Relaxed structures: Ba2Bi

One point defect at a time was put into Ba2Bi: Ba vacancy (8-fold site); Bi vacancy. The perfect cell has 30 atoms. Its lattice was held, and the atoms relaxed.

A neutral Ba vacancy (8-fold site) in Ba2Bi (I4/mmm), 30-atom cell, relaxed in r2SCAN:
{"group": "C2/m", "cell": {"a": 16.824, "b": 19.274, "c": 11.896, "beta": 135.0}, "sites": [["Ba", "2a", 0, 0, 0], ["Ba", "4h", 0, 0.1801, 0.5], ["Ba", "4i", 0.0869, 0, 0.3917], ["Ba", "4i", 0.0936, 0.5, 0.3559], ["Ba", "4i", 0.1953, 0.5, 0.7818], ["Ba", "4i", 0.2353, 0, 0.8272], ["Ba", "8j", 0.0972, 0.3195, 0.9031], ["Ba", "8j", 0.2046, 0.1766, 0.3071], ["Bi", "4h", 0, 0.3666, 0.5], ["Bi", "8j", 0.1056, 0.1329, 0.9045], ["Bi", "8j", 0.2067, 0.3599, 0.3077]]}

A neutral Ba vacancy (8-fold site) in Ba2Bi (I4/mmm), 30-atom cell, relaxed in PBEsol:
{"group": "C2/m", "cell": {"a": 16.453, "b": 19.029, "c": 11.634, "beta": 135.0}, "sites": [["Ba", "2a", 0, 0, 0], ["Ba", "4h", 0, 0.1804, 0.5], ["Ba", "4i", 0.0891, 0.5, 0.3528], ["Ba", "4i", 0.0898, 0, 0.3946], ["Ba", "4i", 0.1993, 0.5, 0.7823], ["Ba", "4i", 0.2371, 0, 0.833], ["Ba", "8j", 0.0972, 0.3184, 0.902], ["Ba", "8j", 0.2036, 0.1772, 0.3061], ["Bi", "4h", 0, 0.3676, 0.5], ["Bi", "8j", 0.1056, 0.132, 0.9032], ["Bi", "8j", 0.2053, 0.3609, 0.3057]]}

A neutral Bi vacancy in Ba2Bi (I4/mmm), 30-atom cell, relaxed in r2SCAN:
{"group": "I4", "cell": {"a": 11.896, "c": 19.274}, "sites": [["Ba", "2a", 0, 0, 0.2195], ["Ba", "2a", 0, 0, 0.5814], ["Ba", "4b", 0, 0.5, 0.3994], ["Ba", "8c", 0.0987, 0.8011, 0.3999], ["Ba", "8c", 0.103, 0.3001, 0.7214], ["Ba", "8c", 0.1031, 0.7953, 0.8978], ["Ba", "8c", 0.1044, 0.312, 0.0798], ["Bi", "2a", 0, 0, 0.7681], ["Bi", "8c", 0.0992, 0.2992, 0.2653], ["Bi", "8c", 0.1022, 0.3001, 0.5353]]}

A neutral Bi vacancy in Ba2Bi (I4/mmm), 30-atom cell, relaxed in PBEsol:
{"group": "I4", "cell": {"a": 11.634, "c": 19.029}, "sites": [["Ba", "2a", 0, 0, 0.2188], ["Ba", "2a", 0, 0, 0.582], ["Ba", "4b", 0, 0.5, 0.3996], ["Ba", "8c", 0.0999, 0.8005, 0.4], ["Ba", "8c", 0.1022, 0.2995, 0.7207], ["Ba", "8c", 0.1029, 0.7939, 0.8976], ["Ba", "8c", 0.1039, 0.3108, 0.0806], ["Bi", "2a", 0, 0, 0.7685], ["Bi", "8c", 0.0985, 0.2988, 0.266], ["Bi", "8c", 0.1017, 0.3, 0.5346]]}
